Computed properties of HfNbWAl9 (Fmm2)

This crystal was built from TiNbWAl9 (Fmm2; itself made from TiAl3 by substitution) by replacing Ti by Hf.

PBEsol: plane-wave DFT, gave the structure
HSE06: hybrid DFT, relaxed for itself
PET-OMAD-S: machine-learned potential, relaxed for itself
r2SCAN: meta-GGA DFT, relaxed for itself

Computing times, on virtual CPUs of a shared AMD EPYC server
Method | k-points | One run
PBEsol | 8×8×8 | 1.7 min on 1 CPU
r2SCAN | 8×8×8 | 2.6 min on 1 CPU
HSE06 | 8×8×8 | 98 s on 12 CPUs
HSEsol | 8×8×8 | 90 s on 12 CPUs
PET-OMAD-S | n/a | under 1 s on 1 CPU
One run is the wall time to compute the 12-atom cell from scratch, at fixed geometry with those k-points, plus any analysis of its bands, orbitals and charges, which differs between methods.

HSE06 tends to make a metal's bands too wide and its moments too large, so a GGA is often nearer to measurement. The density of states is a broadened average over interpolated bands, and can be 20% or more from the value at the Fermi level itself.

Orthorhombic, Fmm2 (No. 42), with a = 5.421 Å, b = 8.529 Å, c = 16.272 Å
Al 4a (0, 0, 0.5015), 8b (1/4, 1/4, 0.4174), 4a (0, 0, 0.8328), 8b (1/4, 1/4, 0.2489), 4a (0, 0, 0.1657), 8b (1/4, 1/4, 0.0838)
Hf 4a (0, 0, 0.3328)
Nb 4a (0, 0, 0.0020)
W 4a (0, 0, 0.6651)

At 0 K, PBEsol finds no imaginary vibration in a supercell of 96 atoms.

Property | PBEsol | HSE06 | PET-OMAD-S | r2SCAN
Formation energy (eV/atom) | −0.323 | −0.372 | −0.304 | −0.361
Volume per atom (Å³) | 15.67 | 15.77 | 15.69 | 15.75
Bulk modulus (GPa) | 133 | n/a | 121 | n/a
Density of states within 0.4 eV of E_F (states/eV per atom) | 0.23 | 0.14 | n/a | 0.19
Shear modulus (GPa) | 105 | n/a | 75 | n/a
Debye temperature from elasticity (K) | 540 | n/a | 460 | n/a
Highest phonon at Γ (cm⁻¹) | 382 | n/a | 370 | n/a

It has no band gap in PBEsol, and the states at the Fermi level are mainly Hf d, Nb d and W d. It has none in HSE06 or HSEsol either.